Relaxed structures: WS2

Biaxial strain was applied to WS2 in the (0001) plane. Positive strain is tensile. The atoms and the rest of the lattice relaxed, so that the only stress is the imposed one.

WS2 (P-6m2), -0.75% biaxial strain in the (0001) plane, relaxed in HSE06+D3 (VASP):
{"group": "P-6m2", "cell": {"a": 3.12, "c": 19.439}, "sites": [["S", "2g", 0, 0, 0.2446], ["S", "2g", 0, 0, 0.4056], ["S", "2h", "1/3", "2/3", 0.0805], ["W", "1a", 0, 0, 0], ["W", "2h", "1/3", "2/3", 0.3251]]}

WS2 (P-6m2), -0.75% biaxial strain in the (0001) plane, relaxed in rev-vdW-DF2 (VASP):
{"group": "P-6m2", "cell": {"a": 3.146, "c": 19.222}, "sites": [["S", "2g", 0, 0, 0.241], ["S", "2g", 0, 0, 0.4061], ["S", "2h", "1/3", "2/3", 0.0825], ["W", "1a", 0, 0, 0], ["W", "2h", "1/3", "2/3", 0.3236]]}

WS2 (P-6m2), -0.75% biaxial strain in the (0001) plane, relaxed in r2SCAN+D3(BJ) (VASP):
{"group": "P-6m2", "cell": {"a": 3.145, "c": 19.194}, "sites": [["S", "2g", 0, 0, 0.2421], ["S", "2g", 0, 0, 0.4056], ["S", "2h", "1/3", "2/3", 0.0818], ["W", "1a", 0, 0, 0], ["W", "2h", "1/3", "2/3", 0.3239]]}

WS2 (P-6m2), +0.75% biaxial strain in the (0001) plane, relaxed in HSE06+D3 (VASP):
{"group": "P-6m2", "cell": {"a": 3.167, "c": 19.332}, "sites": [["S", "2g", 0, 0, 0.2447], ["S", "2g", 0, 0, 0.4049], ["S", "2h", "1/3", "2/3", 0.0801], ["W", "1a", 0, 0, 0], ["W", "2h", "1/3", "2/3", 0.3248]]}

WS2 (P-6m2), +0.75% biaxial strain in the (0001) plane, relaxed in rev-vdW-DF2 (VASP):
{"group": "P-6m2", "cell": {"a": 3.193, "c": 19.116}, "sites": [["S", "2g", 0, 0, 0.2412], ["S", "2g", 0, 0, 0.4054], ["S", "2h", "1/3", "2/3", 0.0821], ["W", "1a", 0, 0, 0], ["W", "2h", "1/3", "2/3", 0.3233]]}

WS2 (P-6m2), +0.75% biaxial strain in the (0001) plane, relaxed in r2SCAN+D3(BJ) (VASP):
{"group": "P-6m2", "cell": {"a": 3.192, "c": 19.097}, "sites": [["S", "2g", 0, 0, 0.2424], ["S", "2g", 0, 0, 0.405], ["S", "2h", "1/3", "2/3", 0.0813], ["W", "1a", 0, 0, 0], ["W", "2h", "1/3", "2/3", 0.3237]]}

WS2 (P-6m2), +1.5% biaxial strain in the (0001) plane, relaxed in HSE06+D3 (VASP):
{"group": "P-6m2", "cell": {"a": 3.19, "c": 19.313}, "sites": [["S", "2g", 0, 0, 0.2451], ["S", "2g", 0, 0, 0.4047], ["S", "2h", "1/3", "2/3", 0.0798], ["W", "1a", 0, 0, 0], ["W", "2h", "1/3", "2/3", 0.3249]]}

WS2 (P-6m2), +1.5% biaxial strain in the (0001) plane, relaxed in rev-vdW-DF2 (VASP):
{"group": "P-6m2", "cell": {"a": 3.217, "c": 19.064}, "sites": [["S", "2g", 0, 0, 0.2413], ["S", "2g", 0, 0, 0.4051], ["S", "2h", "1/3", "2/3", 0.0819], ["W", "1a", 0, 0, 0], ["W", "2h", "1/3", "2/3", 0.3232]]}

WS2 (P-6m2), +1.5% biaxial strain in the (0001) plane, relaxed in r2SCAN+D3(BJ) (VASP):
{"group": "P-6m2", "cell": {"a": 3.216, "c": 19.057}, "sites": [["S", "2g", 0, 0, 0.2425], ["S", "2g", 0, 0, 0.4047], ["S", "2h", "1/3", "2/3", 0.0811], ["W", "1a", 0, 0, 0], ["W", "2h", "1/3", "2/3", 0.3236]]}

WS2 (P-6m2), +1.5% biaxial strain in the (0001) plane, other dimensions held, relaxed in HSE06+D3 (VASP):
{"group": "P-6m2", "cell": {"a": 3.19, "c": 19.394}, "sites": [["S", "2g", 0, 0, 0.2453], ["S", "2g", 0, 0, 0.4043], ["S", "2h", "1/3", "2/3", 0.0795], ["W", "1a", 0, 0, 0], ["W", "2h", "1/3", "2/3", 0.3248]]}

WS2 (P-6m2), +1.5% biaxial strain in the (0001) plane, other dimensions held, relaxed in rev-vdW-DF2 (VASP):
{"group": "P-6m2", "cell": {"a": 3.217, "c": 19.17}, "sites": [["S", "2g", 0, 0, 0.2416], ["S", "2g", 0, 0, 0.4045], ["S", "2h", "1/3", "2/3", 0.0815], ["W", "1a", 0, 0, 0], ["W", "2h", "1/3", "2/3", 0.3231]]}

WS2 (P-6m2), +1.5% biaxial strain in the (0001) plane, other dimensions held, relaxed in r2SCAN+D3(BJ) (VASP):
{"group": "P-6m2", "cell": {"a": 3.216, "c": 19.149}, "sites": [["S", "2g", 0, 0, 0.2427], ["S", "2g", 0, 0, 0.4042], ["S", "2h", "1/3", "2/3", 0.0807], ["W", "1a", 0, 0, 0], ["W", "2h", "1/3", "2/3", 0.3235]]}
